Relaxed structures: GeO2

In GeO2, a fraction x of the Ge atoms was replaced by Ti. Every composition used one cell of 9 atoms with 3 of these sites, and the atoms and the lattice relaxed.

TiGe2O6 (C2), relaxed in PBE (Quantum ESPRESSO):
{"group": "C2", "cell": {"a": 9.639, "b": 5.097, "c": 5.867, "beta": 91.5}, "sites": [["Ge", "4c", 0.2384, 0.7716, 0.8365], ["O", "4c", 0.0825, 0.6554, 0.7137], ["O", "4c", 0.1287, 0.2427, 0.3625], ["O", "4c", 0.2168, 0.1077, 0.9055], ["Ti", "2b", 0, 0.4455, 0.5]]}

Ti2GeO6 (C2), relaxed in PBE (Quantum ESPRESSO):
{"group": "C2", "cell": {"a": 9.474, "b": 5.646, "c": 6.073, "beta": 91.57}, "sites": [["Ge", "2a", 0, 0.5156, 0], ["O", "4c", 0.0675, 0.3368, 0.79], ["O", "4c", 0.1349, 0.6972, 0.1121], ["O", "4c", 0.2075, 0.9679, 0.5178], ["Ti", "4c", 0.2324, 0.2403, 0.6704]]}

TiO2 (P3221), relaxed in PBE (Quantum ESPRESSO):
{"group": "P3_221", "cell": {"a": 5.742, "c": 6.31}, "sites": [["O", "6c", 0.2095, 0.7837, 0.5025], ["Ti", "3a", 0, 0.4981, "1/3"]]}
